Relaxed structures: ZnNbF6

In ZnNbF6, a fraction x of the Nb atoms was replaced by Ta. Every composition used one cell of 24 atoms with 3 of these sites, and the atoms and the lattice relaxed.

ZnNbF6 (Immm), relaxed in r2SCAN (VASP):
{"group": "Immm", "cell": {"a": 5.645, "b": 5.647, "c": 7.985}, "sites": [["F", "4i", 0, 0, 0.2521], ["F", "8n", 0.2479, 0.2479, 0.5], ["Nb", "2c", 0, 0, 0.5], ["Zn", "2a", 0, 0, 0]]}

ZnNbF6 (Immm), relaxed in PBEsol (Quantum ESPRESSO):
{"group": "Immm", "cell": {"a": 5.639, "b": 5.64, "c": 7.976}, "sites": [["F", "4i", 0, 0, 0.2526], ["F", "8n", 0.2474, 0.2474, 0.5], ["Nb", "2c", 0, 0, 0.5], ["Zn", "2a", 0, 0, 0]]}

Zn3TaNb2F18 (Immm), relaxed in PBEsol (Quantum ESPRESSO):
{"group": "Immm", "cell": {"a": 5.65, "b": 7.978, "c": 16.938}, "sites": [["F", "4g", 0, 0.2563, 0], ["F", "8l", 0, 0.2499, 0.3362], ["F", "8m", 0.2453, 0.5, 0.2505], ["F", "8m", 0.2457, 0.5, 0.0811], ["F", "8m", 0.2499, 0, 0.083], ["Nb", "4j", 0, 0.5, 0.3345], ["Ta", "2d", 0, 0.5, 0], ["Zn", "2a", 0, 0, 0], ["Zn", "4i", 0, 0, 0.3307]]}

Zn3Ta2NbF18 (Immm), unstable to distortion according to a learned potential, relaxed in PBEsol (Quantum ESPRESSO):
{"group": "Immm", "cell": {"a": 5.649, "b": 7.978, "c": 16.952}, "sites": [["F", "4g", 0, 0.2525, 0], ["F", "8l", 0, 0.2459, 0.3306], ["F", "8m", 0.2448, 0, 0.4145], ["F", "8m", 0.2477, 0, 0.0842], ["F", "8m", 0.2491, 0, 0.2511], ["Nb", "2a", 0, 0, 0], ["Ta", "4i", 0, 0, 0.3322], ["Zn", "2d", 0, 0.5, 0], ["Zn", "4j", 0, 0.5, 0.3357]]}

ZnTaF6 (Immm), relaxed in r2SCAN (VASP):
{"group": "Immm", "cell": {"a": 5.651, "b": 5.653, "c": 7.991}, "sites": [["F", "4i", 0, 0, 0.2519], ["F", "8n", 0.2481, 0.2482, 0.5], ["Ta", "2c", 0, 0, 0.5], ["Zn", "2a", 0, 0, 0]]}

ZnTaF6 (Immm), relaxed in PBEsol (Quantum ESPRESSO):
{"group": "Immm", "cell": {"a": 5.647, "b": 5.648, "c": 7.986}, "sites": [["F", "4i", 0, 0, 0.2522], ["F", "8n", 0.2477, 0.2477, 0.5], ["Ta", "2c", 0, 0, 0.5], ["Zn", "2a", 0, 0, 0]]}
